Crystal record: Ta2Nb2GeP7 (P1)

Ta2Nb2GeP7 was derived from TaNbAs4 (Cm) by replacing 87.5% of the As by P in an ordered pattern, then replacing As by Ge.

We optimised the atoms and lattice with plane-wave r2SCAN in our DFT code. We then ran the hybrid HSE06 (VASP) on the result. For comparison we relaxed it with PBEsol (our DFT code) and the machine-learned potential PET-OMat-S.

Computing times, on virtual CPUs of a shared AMD EPYC server
Method | k-points | One run
r2SCAN (our DFT code) | 7×5×5 | 2.7 min on 1 CPU
r2SCAN (VASP) | 7×5×5 | not given
PBEsol (our DFT code) | 7×5×5 | 2.2 min on 1 CPU
TASK (VASP) | 7×5×5 | not given
SCAN (VASP) | 7×5×5 | not given
HSE06 (VASP) | 8×6×6 | not given
PET-OMat-S | n/a | under 1 s on 1 CPU
One run is the wall time to compute the 12-atom cell from scratch, at fixed geometry with those k-points, plus any analysis of its bands, orbitals and charges, which differs between methods. HSE06 (VASP) takes its exact exchange from every second k-point along each axis.

The formation energy's elemental references include orthorhombic P. HSE06 tends to make a metal's bands too wide and its moments too large, so a GGA is often nearer to measurement. The density of states is a broadened average over interpolated bands, and can be 20% or more from the value at the Fermi level itself.

Triclinic, P1 (No. 1), with a = 4.740 Å, b = 6.548 Å, c = 6.962 Å, α = 103.6°, β = 92.0°, γ = 110.1°
P (0.631, 0.328, 0.671), (0.658, 0.828, 0.665), (0.143, 0.219, 0.726), (0.173, 0.865, 0.295), (0.168, 0.368, 0.298), (0.583, 0.672, 0.095), (0.579, 0.166, 0.096)
Ge (0.142, 0.712, 0.718)
Nb (0.763, 0.040, 0.396), (0.749, 0.534, 0.386)
Ta (0.998, 0.003, 0.003), (0.996, 0.496, 0.002)

At 0 K, PET-OMat-S finds no imaginary vibration in a supercell of 24 atoms.

Method | Formation energy (eV/atom) | Volume per atom (Å³) | Bulk modulus (GPa) | Density of states within 0.4 eV of E_F (states/eV per atom)
r2SCAN | −0.652 | 16.30 | n/a | 0.31
HSE06 | n/a | n/a | n/a | 0.24
PBEsol | −0.692 | 15.87 | n/a | 0.31
PET-OMat-S | −0.568 | 16.53 | 133 | n/a

It has no band gap in r2SCAN, and the states at the Fermi level are mainly P p, Nb d and Ta d. It has none in HSE06 either.